Crystal record: InGa4AsSb4 (Cm)

The starting structure is that of GaSb (F-43m), with 1/5 of the Sb replaced by As and 1/5 of the Ga replaced by In in one ordered arrangement.

Structure relaxed by HSE06 in a DFT program. Relaxed separately: r2SCAN and the machine-learned potential PET-MAD-S 1.6.

Computing times, on virtual CPUs of a shared AMD EPYC server
Method | k-points | One run
HSE06 | 6×6×6 | 86 s on 12 CPUs
r2SCAN | 6×6×6 | 2.1 min on 2 CPUs
HISS | 4×4×4 | 69 s on 4 CPUs
PET-MAD-S 1.6 | n/a | under 1 s on 1 CPU
One run is the wall time to compute the 10-atom cell from scratch, at fixed geometry with those k-points, plus any analysis of its bands, orbitals and charges, which differs between methods. Semilocal runs correct the energies, forces and stresses of HISS for a coarse k-mesh, and a single run's time leaves them out.

Spin-orbit coupling is left out of the properties listed below, though the crystal holds Sb.

data_InGa4AsSb4
_symmetry_space_group_name_H-M 'Cm'
_symmetry_Int_Tables_number 8
_cell_length_a 14.344
_cell_length_b 4.336
_cell_length_c 10.625
_cell_angle_alpha 90
_cell_angle_beta 119.51
_cell_angle_gamma 90
loop_
_atom_site_label
_atom_site_fract_x
_atom_site_fract_y
_atom_site_fract_z
Ga1 0.0004 0 0.9992
Ga2 0.6078 0 0.3935
Ga3 0.8046 0 0.2227
Ga4 0.3891 0 0.5827
As1 0.799 0 0.4528
In1 0.1982 0 0.8035
Sb1 0.0008 0 0.2495
Sb2 0.5886 0 0.6297
Sb3 0.2051 0 0.0721
Sb4 0.4065 0 0.8444

Band gap (eV): HSE06 gives 0.44, r2SCAN gives 0.14
Formation energy (eV/atom): HSE06 gives −0.258, r2SCAN gives −0.250, PET-MAD-S 1.6 gives −0.251
Volume per atom (Å³): HSE06 gives 28.76, r2SCAN gives 28.69, PET-MAD-S 1.6 gives 28.71
Bulk modulus (GPa): PET-MAD-S 1.6 gives 49

The hybrid HISS in a DFT program disagrees on the band gap, giving 0.75 eV. PBEsol in a DFT program disagrees on the formation energy, giving −0.126 eV/atom.

At 0 K, PBEsol in a DFT program finds no imaginary vibration at the zone centre.